TaCoAl2 (I4/mmm)

This crystal was derived from TaNiAl2 (I4/mmm; itself made from TaAl3 by substitution) by replacing Ni by Co.

How was it computed?
PBEsol: plane-wave DFT (VASP), gave the structure
PET-OMat-S: machine-learned potential, relaxed for itself

Computing times, on virtual CPUs of a shared server
Method | k-points | One run
PBEsol (VASP) | 11×11×11 | 3 min on 1 CPU
PET-OMat-S | n/a | under 1 s on 1 CPU
One run is the wall time to compute the 4-atom cell from scratch, at fixed geometry with those k-points, plus any analysis of its bands, orbitals and charges, which differs between methods.

The density of states is a broadened average over interpolated bands, and can be 20% or more from the value at the Fermi level itself. The Fermi velocity is from interpolated bands, which at times puts it 10 to 20% too low. Bulk TaCoAl2 was computed with parallel spins. At its relaxed geometry under PBEsol, the lower of two antiparallel starts ends about 30 meV per magnetic atom lower, so the moment, gap and stability given are not the ground state's.

Where are the atoms?
data_TaCoAl2
_symmetry_space_group_name_H-M 'I4/mmm'
_symmetry_Int_Tables_number 139
_cell_length_a 3.783
_cell_length_b 3.783
_cell_length_c 7.982
_cell_angle_alpha 90
_cell_angle_beta 90
_cell_angle_gamma 90
loop_
_atom_site_label
_atom_site_fract_x
_atom_site_fract_y
_atom_site_fract_z
Al1 0 0.5 0.25
Co1 0 0 0.5
Ta1 0 0 0

What does the calculation predict?
Formation energy (eV/atom): PBEsol gives −0.080, PET-OMat-S gives −0.093
Spin moment per atom (μB): PBEsol gives 0.12
Volume per atom (Å³): PBEsol gives 14.28, PET-OMat-S gives 14.82
Bulk modulus (GPa): PET-OMat-S gives 139
Density of states at E_F (states/eV per atom): PBEsol gives 1.00
Mean Fermi velocity (10⁵ m/s): PBEsol gives 2.7

It has no band gap in PBEsol, and the states at the Fermi level are mainly Co d and Ta d. The force field EAM has no result, as it relaxes the parent to another structure.

What is known of its stability?
At 0 K, PET-OMat-S finds no imaginary vibration in a supercell of 32 atoms.